Relaxed structures: Hf2Zr3NbN6

Shear strain was applied to Hf2Zr3NbN6 between [1-100] and [0001]. The strain is the decrease of the right angle between them, in hundredths of a radian. Only the atoms relaxed in the strained cells.

Hf2Zr3NbN6 (P3m1), +1.2% shear strain between [1-100] and [0001], relaxed in PBEsol:
{"group": "Cm", "cell": {"a": 5.392, "b": 3.113, "c": 16.323, "beta": 90.69}, "sites": [["Hf", "2a", 0.0006, 0, 0.5842], ["Hf", "2a", 0.3321, 0, 0.0837], ["N", "2a", 0.1658, 0.5, 0.1642], ["N", "2a", 0.1664, 0.5, 0.3327], ["N", "2a", 0.1668, 0.5, 0.8377], ["N", "2a", 0.1669, 0.5, 0.9975], ["N", "2a", 0.167, 0.5, 0.5017], ["N", "2a", 0.1673, 0.5, 0.6661], ["Nb", "2a", 0.0003, 0, 0.917], ["Zr", "2a", 0.3333, 0, 0.417], ["Zr", "2a", 0.3344, 0, 0.7494], ["Zr", "2a", 0.4993, 0.5, 0.2489]]}

Hf2Zr3NbN6 (P3m1), +2.4% shear strain between [1-100] and [0001], relaxed in PBEsol:
{"group": "Cm", "cell": {"a": 5.393, "b": 3.113, "c": 16.324, "beta": 91.38}, "sites": [["Hf", "2a", 0.0011, 0, 0.5841], ["Hf", "2a", 0.3308, 0, 0.0837], ["N", "2a", 0.1649, 0.5, 0.1642], ["N", "2a", 0.166, 0.5, 0.3327], ["N", "2a", 0.167, 0.5, 0.8377], ["N", "2a", 0.1672, 0.5, 0.5017], ["N", "2a", 0.1673, 0.5, 0.9974], ["N", "2a", 0.1678, 0.5, 0.6661], ["Nb", "2a", 0.0007, 0, 0.917], ["Zr", "2a", 0.3331, 0, 0.417], ["Zr", "2a", 0.3353, 0, 0.7494], ["Zr", "2a", 0.4987, 0.5, 0.2489]]}

Hf2Zr3NbN6 (P3m1), +3.6% shear strain between [1-100] and [0001], relaxed in PBEsol:
{"group": "Cm", "cell": {"a": 5.393, "b": 3.113, "c": 16.326, "beta": 92.06}, "sites": [["Hf", "2a", 0.0017, 0, 0.5841], ["Hf", "2a", 0.3295, 0, 0.0837], ["N", "2a", 0.164, 0.5, 0.1642], ["N", "2a", 0.1657, 0.5, 0.3328], ["N", "2a", 0.1673, 0.5, 0.8377], ["N", "2a", 0.1674, 0.5, 0.5017], ["N", "2a", 0.1678, 0.5, 0.9974], ["N", "2a", 0.1683, 0.5, 0.6661], ["Nb", "2a", 0.0014, 0, 0.917], ["Zr", "2a", 0.3328, 0, 0.417], ["Zr", "2a", 0.3361, 0, 0.7494], ["Zr", "2a", 0.498, 0.5, 0.2489]]}
